Relaxed structures: PbO

In PbO, one Pb atom in 16 was replaced by Ga, Ag or Sb. All runs used one cell of 32 atoms, in which the atoms and the lattice relaxed.

Ga substituting for Pb in PbO (Pbcm), 1 in 16, spin-polarized, relaxed in r2SCAN+rVV10:
32
Lattice="-5.9681 -5.5654 -4.6546 5.9681 5.5654 -4.6546 5.8694 -5.4476 4.6546" pbc="T T T"
O 0.839 0.442 -7.99
O 0.74 -3.304 -5.818
Pb -1.396 -2.684 -5.818
Ga 0.969 0.272 -5.818
Pb 1.356 -2.774 -3.553
O 0.839 0.442 -3.646
Pb 4.523 -5.491 -3.504
O 0.755 -4.978 -3.489
Pb 7.273 -2.811 -3.462
O -0.811 -2.223 -3.504
O 5.128 -2.19 -3.487
Pb 4.568 0.014 -3.536
O 6.723 0.588 -3.493
O 5.157 3.342 -3.478
Pb -1.401 -5.552 -3.446
Pb 7.324 2.791 -3.429
O 0.712 -8.86 -1.164
Pb -1.433 -8.198 -1.164
O -0.771 -6.039 -1.164
O 5.1 -5.922 -1.164
Pb 1.371 -5.412 -1.164
O 6.612 -3.279 -1.164
O 0.789 -3.243 -1.164
Pb -1.357 -2.705 -1.164
Pb 4.467 -2.585 -1.164
O 5.115 -0.443 -1.164
Pb 1.401 0.007 -1.164
Pb 7.269 0.085 -1.164
Pb 7.273 -2.81 1.135
Pb 4.523 -5.491 1.176
O 5.128 -2.19 1.16
O 5.128 -5.962 3.491

Ga substituting for Pb in PbO (Pbcm), 1 in 16, spin-polarized, relaxed in rVV10:
32
Lattice="-6.0341 -5.7167 -4.8002 6.0341 5.7167 -4.8002 5.7764 -5.4264 4.8002" pbc="T T T"
O 0.9 0.401 -8.247
O 0.744 -3.333 -6
Pb -1.45 -2.708 -6
Ga 0.992 0.256 -6
O 0.9 0.401 -3.754
Pb 1.329 -2.814 -3.669
Pb -1.494 -5.593 -3.551
Pb 4.418 -5.449 -3.615
O 0.739 -5.081 -3.597
Pb 7.229 -2.765 -3.572
O -0.903 -2.272 -3.613
O 5.022 -2.151 -3.595
Pb 4.54 0.123 -3.649
O 6.773 0.635 -3.603
O 5.131 3.444 -3.587
Pb 7.363 2.902 -3.531
O 0.643 -8.936 -1.2
Pb -1.569 -8.277 -1.2
O -0.904 -6.063 -1.2
O 4.961 -5.863 -1.2
Pb 1.311 -5.495 -1.2
O 0.806 -3.253 -1.2
O 6.6 -3.227 -1.2
Pb -1.403 -2.729 -1.2
Pb 4.395 -2.52 -1.2
O 5.035 -0.317 -1.2
Pb 1.411 -0.012 -1.2
Pb 7.262 0.143 -1.2
Pb 4.418 -5.449 1.214
Pb 7.229 -2.765 1.172
O 5.022 -2.151 1.195
O 4.972 -5.903 3.6

Ag substituting for Pb in PbO (Pbcm), 1 in 16, spin-polarized, relaxed in r2SCAN+rVV10:
32
Lattice="-5.8492 -5.4963 -4.6646 5.8492 5.4963 -4.6646 5.964 -5.6105 4.6646" pbc="T T T"
O 0.836 0.488 -7.989
O 0.808 -3.301 -5.831
Pb -1.371 -2.844 -5.831
Ag 0.961 0.359 -5.831
O 0.836 0.488 -3.672
Pb 1.39 -2.8 -3.56
Pb 4.602 -5.727 -3.46
Pb -1.298 -5.638 -3.453
O 0.84 -5.007 -3.502
Pb 7.36 -2.899 -3.501
O -0.774 -2.287 -3.506
O 5.206 -2.317 -3.515
Pb 4.551 -0.142 -3.544
O 6.689 0.489 -3.495
O 5.076 3.209 -3.491
Pb 7.239 2.696 -3.437
O 0.863 -8.973 -1.166
Pb -1.258 -8.313 -1.166
O 4.968 -6.272 -1.166
O -0.694 -6.113 -1.166
Pb 1.448 -5.438 -1.166
O 0.848 -3.279 -1.166
O 6.849 -3.01 -1.166
Pb -1.31 -2.756 -1.166
Pb 4.632 -2.72 -1.166
O 5.09 -0.541 -1.166
Pb 1.377 0.01 -1.166
Pb 7.265 -0.012 -1.166
Pb 4.602 -5.727 1.128
Pb 7.36 -2.899 1.169
O 5.206 -2.317 1.182
O 5.229 -6.176 3.498

Ag substituting for Pb in PbO (Pbcm), 1 in 16, spin-polarized, relaxed in rVV10:
32
Lattice="-5.8507 -5.5704 -4.8101 5.8507 5.5704 -4.8101 5.9082 -5.625 4.8101" pbc="T T T"
O 0.905 0.44 -8.224
O 0.838 -3.291 -6.013
Pb -1.402 -2.852 -6.013
Ag 1.024 0.312 -6.013
O 0.905 0.44 -3.801
Pb 1.392 -2.813 -3.678
Pb 4.505 -0.1 -3.658
Pb -1.346 -5.67 -3.557
Pb 4.538 -5.714 -3.568
O 0.87 -5.085 -3.61
Pb 7.326 -2.898 -3.6
O -0.839 -2.325 -3.617
O 5.105 -2.347 -3.624
O 6.721 0.485 -3.605
O 5.012 3.246 -3.598
Pb 7.243 2.757 -3.537
O 0.879 -9.016 -1.203
Pb -1.316 -8.392 -1.203
O 4.837 -6.221 -1.203
O -0.79 -6.13 -1.203
Pb 1.431 -5.495 -1.203
O 0.894 -3.266 -1.203
O 6.841 -2.983 -1.203
Pb -1.332 -2.775 -1.203
Pb 4.564 -2.716 -1.203
O 4.997 -0.475 -1.203
Pb 1.395 -0.009 -1.203
Pb 7.244 -0.001 -1.203
Pb 4.538 -5.714 1.163
Pb 7.326 -2.898 1.194
O 5.105 -2.347 1.218
O 5.121 -6.147 3.608

Sb substituting for Pb in PbO (Pbcm), 1 in 16, relaxed in r2SCAN+rVV10:
32
Lattice="-5.9876 -5.6135 -4.6982 5.9876 5.6135 -4.6982 5.7553 -5.3441 4.6982" pbc="T T T"
O 0.834 0.456 -8.066
O 0.717 -3.273 -5.873
Pb -1.419 -2.68 -5.873
Sb 1.173 0.161 -5.873
O 0.834 0.456 -3.679
Pb 4.373 -5.362 -3.591
Pb 7.179 -2.655 -3.583
Pb -1.473 -5.494 -3.502
O 0.703 -4.991 -3.523
Pb 1.312 -2.797 -3.549
O -0.855 -2.204 -3.534
O 5.027 -2.1 -3.519
Pb 4.514 0.119 -3.546
O 6.691 0.622 -3.524
Pb 7.3 2.817 -3.498
O 5.133 3.409 -3.513
O 0.597 -8.813 -1.175
Pb -1.574 -8.135 -1.175
O -0.891 -5.977 -1.175
O 5.036 -5.753 -1.175
Pb 1.282 -5.432 -1.175
O 0.748 -3.246 -1.175
O 6.592 -3.222 -1.175
Pb -1.411 -2.708 -1.175
Pb 4.392 -2.508 -1.175
O 5.063 -0.358 -1.175
Pb 1.403 -0.03 -1.175
Pb 7.233 0.14 -1.175
Pb 4.373 -5.362 1.242
Pb 7.179 -2.655 1.234
O 5.027 -2.1 1.17
O 4.989 -5.835 3.524
